Tetragonal Sc8CuRuRh2 from first principles

Sc8CuRuRh2 was derived from Zr4RuRh (P4/mmm) by replacing 50% of the Ru by Cu in an ordered pattern, then replacing Zr by Sc.

The geometry is from r2SCAN (500 eV cutoff) under symmetry constraints. Values from the hybrid HSE06, PBEsol and the machine-learned potential PET-MAD-S 1.6 follow a separate relaxation.

Computing times, on virtual CPUs of a shared AMD EPYC server
Method | k-points | One run
r2SCAN | 7×7×7 | 2.2 min on 1 CPU
PBEsol | 7×7×7 | 1.8 min on 1 CPU
r2SCAN+SOC | 7×7×7 | 2.9 min on 4 CPUs
HSE06 | 7×7×7 | 70 s on 16 CPUs
PET-MAD-S 1.6 | n/a | under 1 s on 1 CPU
One run is the wall time to compute the 12-atom cell from scratch, at fixed geometry with those k-points, plus any analysis of its bands, orbitals and charges, which differs between methods.

HSE06 tends to make a metal's bands too wide and its moments too large, so a GGA is often nearer to measurement. The density of states is a broadened average over interpolated bands, and can be 20% or more from the value at the Fermi level itself.

The crystal is tetragonal (I4/mmm). Its primitive cell in POSCAR format:
Sc8CuRuRh2
1.0
-3.2056 3.2056 0
-3.2056 -3.2056 0
3.2056 0 11.6407
Sc Cu Ru Rh
8 1 1 2
Direct
0.1823 0.1823 0.3647
0.6813 0.6813 0.3625
0.3187 0.3187 0.6375
0.8177 0.8177 0.6353
0.0673 0.5673 0.1345
0.5673 0.0673 0.1345
0.4327 0.9327 0.8655
0.9327 0.4327 0.8655
0 0 0
0.5 0.5 0
0.25 0.75 0.5
0.75 0.25 0.5

Property | r2SCAN | HSE06 | PBEsol | PET-MAD-S 1.6
Formation energy (eV/atom) | −0.499 | −0.580 | −0.439 | −0.522
Volume per atom (Å³) | 19.94 | 19.98 | 19.22 | 19.40
Bulk modulus (GPa) | n/a | n/a | 76 | 77
Density of states within 0.4 eV of E_F (states/eV per atom) | 0.99 | 0.68 | 1.19 | n/a
Shear modulus (GPa) | n/a | n/a | 26 | 34
Debye temperature from elasticity (K) | n/a | n/a | 276 | 319
Highest phonon at Γ (cm⁻¹) | 250 | n/a | 249 | 259

It has no band gap in r2SCAN, and the states at the Fermi level are mainly Sc d. It has none in HSE06 either.

At 0 K, r2SCAN finds no imaginary vibration at the zone centre.